Ni3AuCu2 (P6/mmm)

Ni3AuCu2 was derived from Ni3AuIn2 (P6/mmm; itself made from NiIn by substitution) by replacing In by Cu.

VASP relaxed the cell in r2SCAN, with PBE PAW potentials (Ni, Cu, Au), a 500 eV cutoff, Gaussian smearing of 0.1 eV. That geometry also served for LDA+SOC (VASP). A copy was also relaxed with PBEsol (VASP) and the machine-learned potential PET-OMat-S.

Computing times, on virtual CPUs of a shared Intel Xeon server
Method | k-points | One run
r2SCAN (VASP) | 8×8×8 | not given
PBEsol (VASP) | 8×8×8 | not given
LDA+SOC (VASP) | 8×8×8 | not given
PET-OMat-S | n/a | under 1 s on 1 CPU
PBEsol+DMFT (w2dynamics) | 14×12×12 | 6.2 min on 8 CPUs
One run is the wall time to compute the 6-atom cell from scratch, at fixed geometry with those k-points, plus any analysis of its bands, orbitals and charges, which differs between methods. DMFT's k-points and times are for primitive cells, which can have fewer atoms, and one run covers its bands and all the iterations of its loop.

A machine-learned potential finds that this structure, once disturbed, distorts and gains at least 77 meV per atom. r2SCAN tends to overstate a metal's moments. The density of states is a broadened average over interpolated bands, and can be 20% or more from the value at the Fermi level itself. The spins were started parallel, and another order may lie lower.

Formation energy (eV/atom): r2SCAN gives 0.312, PBEsol gives 0.327, PET-OMat-S gives 0.278
Spin moment per atom (μB): r2SCAN gives 0.23, PBEsol gives 0.18, LDA+SOC gives 0.16
Volume per atom (Å³): r2SCAN gives 13.94, PBEsol gives 13.70, PET-OMat-S gives 14.27
Bulk modulus (GPa): PET-OMat-S gives 133
Density of states at E_F (states/eV per atom): r2SCAN gives 0.84, PBEsol gives 1.05, LDA+SOC gives 1.13

It has no band gap in r2SCAN, and the states at the Fermi level are mainly Ni d. With 11×11×11 k-points in place of 8×8×8, r2SCAN gives a spin moment per atom of 0.27 μB. Dynamical mean-field theory (PBEsol+DMFT in w2dynamics; U = 8.5 eV and J = 0.93 eV on Ni d) describes the paramagnet at 600 K. Such results depend on U and J. The paramagnet is a Fermi liquid. It has a mass enhancement of 2.1 and no large unscreened d moment.

At 0 K, PET-OMat-S finds it unstable, with imaginary vibration at the zone centre (down to 46i cm⁻¹). In r2SCAN it is unstable against its elements.

The crystal is hexagonal (P6/mmm). Its primitive cell in fractional coordinates:
a, b, c = 4.946, 4.946, 3.949 Å; α, β, γ = 90°, 90°, 120°
Ni 0 0.5 0
Ni 0.5 0.5 0
Ni 0.5 0 0
Cu 0.6667 0.3333 0.5
Cu 0.3333 0.6667 0.5
Au 0 0 0